Monoclinic PbHgSTe from first principles

PbHgSTe was built from SnGeSTe (Cm; itself made from GeTe by substitution) by replacing Sn by Pb, then replacing Ge by Hg.

PBEsol: plane-wave DFT (our DFT code), gave the structure
HSE06: hybrid DFT (VASP), at the PBEsol geometry
PET-MAD-S 1.6: machine-learned potential, relaxed for itself

Computing times, on virtual CPUs of a shared Intel Xeon server
Method | k-points | One run
PBEsol (our DFT code) | 7×7×2 | 81 s on 1 CPU
r2SCAN (our DFT code) | 7×7×2 | 93 s on 1 CPU
r2SCAN0 (VASP) | 4×4×1 | not given
HSE06 (VASP) | 4×4×1 | not given
PET-MAD-S 1.6 | n/a | under 1 s on 1 CPU
One run is the wall time to compute the 8-atom cell from scratch, at fixed geometry with those k-points, plus any analysis of its bands, orbitals and charges, which differs between methods.

A machine-learned potential finds that this structure, once disturbed, distorts and gains at least 35 meV per atom. Spin-orbit coupling is left out of the properties listed below, though the crystal holds Hg, Pb and Te. The formation energy's elemental references include the S8 molecule.

Method | Band gap (eV) | Formation energy (eV/atom) | Volume per atom (Å³) | Highest TO phonon at Γ (cm⁻¹)
PBEsol | 0.20 | −0.238 | 27.97 | 294
HSE06 | 0.65 | n/a | n/a | n/a
PET-MAD-S 1.6 | n/a | −0.342 | 29.65 | 305

r2SCAN0 typically makes a semiconductor's gap 0.7 eV too wide. The hybrid r2SCAN0 in the program VASP disagrees on the band gap, giving 1.46 eV.

At 0 K, PBEsol finds it unstable, with imaginary vibration at the zone centre (down to 41i cm⁻¹).

The crystal is monoclinic (Cm). Its primitive cell in POSCAR format:
PbHgSTe
1.0
3.8798 -2.1061 -0.0922
3.8798 2.1061 -0.0922
-3.57 0 13.7784
S Hg Pb Te
2 2 2 2
Direct
0.4542 0.4542 0.1213
0.2118 0.2118 0.353
0.0119 0.0119 0.0203
0.4793 0.4793 0.4876
0.8026 0.8026 0.2439
0.2293 0.2293 0.7532
0.8143 0.8143 0.6068
0.6016 0.6016 0.8928